Orthorhombic Sc2HfC2 from first principles

Sc2HfC2 was derived from Sc2ZrN2 (Immm) by replacing Zr by Hf, then replacing N by C.

The geometry is from r2SCAN (our DFT code, 500 eV cutoff) under symmetry constraints. Values from the hybrid HSE06 (our DFT code), PBEsol (our DFT code) and the machine-learned potential MACE-MPA-0 follow a separate relaxation.

Computing times, on virtual CPUs of a shared AMD EPYC server
Method | k-points | One run
r2SCAN (our DFT code) | 11×11×11 | 69 s on 1 CPU
PBEsol (our DFT code) | 11×11×11 | 43 s on 1 CPU
r2SCAN (our DFT code, second run) | 11×11×11 | 42 s on 1 CPU
OFR2 (VASP) | 11×11×11 | not given
HSE06 (our DFT code) | 9×9×9 | 37 s on 6 CPUs
MACE-MPA-0 | n/a | under 1 s on 1 CPU
One run is the wall time to compute the 5-atom cell from scratch, at fixed geometry with those k-points, plus any analysis of its bands, orbitals and charges, which differs between methods.

The formation energy's elemental references include diamond-cubic C. HSE06 tends to make a metal's bands too wide and its moments too large, so a GGA is often nearer to measurement. The density of states is a broadened average over interpolated bands, and can be 20% or more from the value at the Fermi level itself.

The crystal is orthorhombic (Immm). Its primitive cell in POSCAR format:
Sc2HfC2
1.0
-3.2823 0 0
0 -4.6595 0
-1.6412 -2.3297 5.0132
C Sc Hf
2 2 1
Direct
0.3413 0.8413 0.3174
0.6587 0.1587 0.6826
0.6815 0.6815 0.637
0.3185 0.3185 0.363
0 0 0

Property | r2SCAN | HSE06 | PBEsol | MACE-MPA-0
Formation energy (eV/atom) | −0.756 | −0.714 | −0.616 | −0.607
Volume per atom (Å³) | 15.33 | 15.30 | 14.93 | 15.35
Bulk modulus (GPa) | n/a | 143 | 140 | 137
Density of states at E_F (states/eV per atom) | 0.32 | 0.19 | 0.43 | n/a
Shear modulus (GPa) | n/a | 112 | 101 | 77
Debye temperature from elasticity (K) | n/a | 556 | 526 | 466
Highest phonon at Γ (cm⁻¹) | 635 | 646 | 628 | 575

It has no band gap in r2SCAN. It has none in HSE06 either.

At 0 K, r2SCAN finds no imaginary vibration at the zone centre.